Relaxed structures: YBi

In YBi, every Bi atom was replaced by P, As or Sb. Each began in the structure of YBi, and the atoms and the lattice relaxed within its symmetry.

YBi (Fm-3m), relaxed in RPBE (Quantum ESPRESSO):
{"group": "Fm-3m", "cell": {"a": 6.386}, "sites": [["Bi", "4a", 0, 0, 0], ["Y", "4b", 0, 0, 0.5]]}

YBi (Fm-3m), relaxed in r2SCAN+SOC (VASP):
{"group": "Fm-3m", "cell": {"a": 6.315}, "sites": [["Bi", "4a", 0, 0, 0], ["Y", "4b", 0, 0, 0.5]]}

YSb (Fm-3m), relaxed in RPBE (Quantum ESPRESSO):
{"group": "Fm-3m", "cell": {"a": 6.258}, "sites": [["Sb", "4a", 0, 0, 0], ["Y", "4b", 0, 0, 0.5]]}

YSb (Fm-3m), relaxed in r2SCAN+SOC (VASP):
{"group": "Fm-3m", "cell": {"a": 6.211}, "sites": [["Sb", "4a", 0, 0, 0], ["Y", "4b", 0, 0, 0.5]]}
